Relaxed structures: Ir2Co3PtAl2

In Ir2Co3PtAl2, every Ir atom was replaced by Cu, Ru or Rh. Each began in the structure of Ir2Co3PtAl2, and the atoms and the lattice relaxed within its symmetry.

Ir2Co3PtAl2 (Pmmm), spin-polarized, relaxed in HSE06:
{"group": "Pmmm", "cell": {"a": 3.715, "b": 3.742, "c": 7.729}, "sites": [["Al", "1b", 0.5, 0, 0], ["Al", "1g", 0, 0.5, 0.5], ["Co", "1e", 0, 0.5, 0], ["Co", "2t", 0.5, 0.5, 0.2468], ["Ir", "2q", 0, 0, 0.2367], ["Pt", "1d", 0.5, 0, 0.5]]}

Ru2Co3PtAl2 (Pmmm), relaxed in HSE06 (doubtful: it relaxed to a cell whose proportions differ from the given one's by over 8%):
{"group": "Pmmm", "cell": {"a": 3.738, "b": 3.835, "c": 6.85}, "sites": [["Al", "1d", 0.5, 0, 0.5], ["Al", "1e", 0, 0.5, 0], ["Co", "1b", 0.5, 0, 0], ["Co", "2t", 0.5, 0.5, 0.2395], ["Pt", "1g", 0, 0.5, 0.5], ["Ru", "2q", 0, 0, 0.2329]]}

Rh2Co3PtAl2 (Pmmm), spin-polarized, relaxed in HSE06:
{"group": "Pmmm", "cell": {"a": 3.681, "b": 3.748, "c": 7.743}, "sites": [["Al", "1b", 0.5, 0, 0], ["Al", "1g", 0, 0.5, 0.5], ["Co", "1e", 0, 0.5, 0], ["Co", "2t", 0.5, 0.5, 0.2472], ["Pt", "1d", 0.5, 0, 0.5], ["Rh", "2q", 0, 0, 0.2339]]}

Cu2Co3PtAl2 (Pmmm), held on the lattice of Ir2Co3PtAl2, spin-polarized, relaxed in r2SCAN:
{"group": "Pmmm", "cell": {"a": 3.708, "b": 3.71, "c": 7.653}, "sites": [["Al", "1b", 0.5, 0, 0], ["Al", "1g", 0, 0.5, 0.5], ["Co", "1e", 0, 0.5, 0], ["Co", "2t", 0.5, 0.5, 0.2271], ["Cu", "2q", 0, 0, 0.2434], ["Pt", "1d", 0.5, 0, 0.5]]}

Cu2Co3PtAl2 (Pmmm), held on the lattice of Ir2Co3PtAl2, spin-polarized, relaxed in HSE06:
{"group": "Pmmm", "cell": {"a": 3.716, "b": 3.74, "c": 7.729}, "sites": [["Al", "1b", 0.5, 0, 0], ["Al", "1g", 0, 0.5, 0.5], ["Co", "1e", 0, 0.5, 0], ["Co", "2t", 0.5, 0.5, 0.2398], ["Cu", "2q", 0, 0, 0.2489], ["Pt", "1d", 0.5, 0, 0.5]]}
